Crystal record: GeSi11 (C222)

The starting structure is that of Si (Imma), with 1/12 of the Si replaced by Ge in one ordered arrangement.

We optimised the atoms and lattice with plane-wave r2SCAN in VASP, keeping the symmetry. For comparison we relaxed it with PBEsol (VASP) and the machine-learned potential PET-OMat-S.

Computing times, on virtual CPUs of a shared AMD EPYC server
Method | k-points | One run
r2SCAN (VASP) | 12×12×2 | not given
r2SCAN (GPAW) | 12×12×2 | 5.9 min on 8 CPUs
PBEsol (VASP) | 12×12×2 | not given
PET-OMat-S | n/a | under 1 s on 1 CPU
One run is the wall time to compute the 12-atom cell from scratch, at fixed geometry with those k-points, plus any analysis of its bands, orbitals and charges, which differs between methods.

The density of states is a broadened average over interpolated bands, and can be 20% or more from the value at the Fermi level itself.

Orthorhombic, C222 (No. 21), with a = 2.648 Å, b = 6.826 Å, c = 20.564 Å
Si 4k (1/4, 3/4, 0.0827), 4j (0, 1/2, 0.1652), 4k (1/4, 1/4, 0.2478), 4i (0, 0, 0.3309), 4k (1/4, 1/4, 0.5885), 2a (0, 0, 0)
Ge 2c (0, 1/2, 1/2)

Method | Formation energy (eV/atom) | Volume per atom (Å³) | Bulk modulus (GPa) | Density of states within 0.4 eV of E_F (states/eV per atom)
r2SCAN | 0.435 | 15.49 | n/a | 0.33
PBEsol | 0.190 | 15.29 | n/a | 0.36
PET-OMat-S | 0.319 | 15.62 | 97 | n/a

It has no band gap in r2SCAN, and the states at the Fermi level are mainly Si p. The tight-binding model GFN1-xTB disagrees on the density of states within 0.4 eV of E_F, giving 0.52 states/eV per atom.

At 0 K, PET-OMat-S finds it unstable, with imaginary vibration in a supercell of 48 atoms (down to 68i cm⁻¹). In r2SCAN it is unstable against its elements.